Trigonal LaHF2 from first principles

LaHF2 was derived from LaHCl2 (R3m) by replacing Cl by F.

Method
Structure relaxed by HSE06+D3 in the program VASP. Also run on that structure: RPA@r2SCAN (VASP). Relaxed separately: r2SCAN+D3(BJ) (our DFT code) and the machine-learned potential PET-MAD-S 1.6+D3(BJ).

Computing times, on virtual CPUs of a shared AMD EPYC server
Method | k-points | One run
HSE06+D3 (VASP) | 4×4×4 | not given
r2SCAN+D3(BJ) (our DFT code) | 10×10×10 | 33 s on 1 CPU
SCAN (VASP) | 10×10×10 | not given
TASK (GPAW) | 10×10×10 | not given
M08-SO (VASP) | 6×6×6 | not given
RPA@r2SCAN (VASP) | n/a | not given
HSE06+BSE (VASP) | 8×8×8 | not given
PET-MAD-S 1.6+D3(BJ) | n/a | under 1 s on 1 CPU
One run is the wall time to compute the 4-atom cell from scratch, at fixed geometry with those k-points, plus any analysis of its bands, orbitals and charges, which differs between methods. Semilocal runs correct the energies, forces and stresses of HSE06+D3 (VASP) for a coarse k-mesh, and a single run's time leaves them out. The time of a method with +BSE in its name includes its semilocal bands and screening, but not the run whose gap it borrows. The RPA's time for a cell covers about twenty starts of its program, on the primitive cell and several k-meshes, which count as one run.

The cell's proportions changed by 60% as it relaxed. The RPA's numerical error is about 5 meV per atom in a crystal with a clear gap and 15 in one without, or at times three times that, so it doesn't resolve smaller differences. HSE06+D3 (VASP): In tests on layered crystals, this functional mostly had a layer's own lattice within 1%, but put the layers 2 to 3% too far apart. The HSE06+D3 k-mesh is coarse, which can put its gap about 0.05 eV off.

Structure
Trigonal, R3m (No. 160, hexagonal axes), with a = 3.923 Å, c = 11.713 Å
H 3a (0, 0, 0.6766)
F 3a (0, 0, 0.4308), 3a (0, 0, 0.2176)
La 3a (0, 0, 0.0083)

Properties
Band gap (eV): HSE06+D3 gives 6.18, r2SCAN+D3(BJ) gives 4.79
Formation energy (eV/atom): r2SCAN+D3(BJ) gives −3.120, RPA@r2SCAN gives −2.946, PET-MAD-S 1.6+D3(BJ) gives −3.147
Volume per atom (Å³): HSE06+D3 gives 13.01, r2SCAN+D3(BJ) gives 12.78, PET-MAD-S 1.6+D3(BJ) gives 12.33
Bulk modulus (GPa): PET-MAD-S 1.6+D3(BJ) gives 58
Harmonic-mean hole mass (m_e): r2SCAN+D3(BJ) gives 2.72
Shear modulus (GPa): PET-MAD-S 1.6+D3(BJ) gives 28

In HSE06+D3 the gap is direct. M08-SO typically makes a semiconductor's gap 1.7 eV too wide. The hybrid M08-SO in the program VASP disagrees on the band gap, giving 8.62 eV.

Stability
At 0 K, HSE06+D3 finds no imaginary vibration at the zone centre.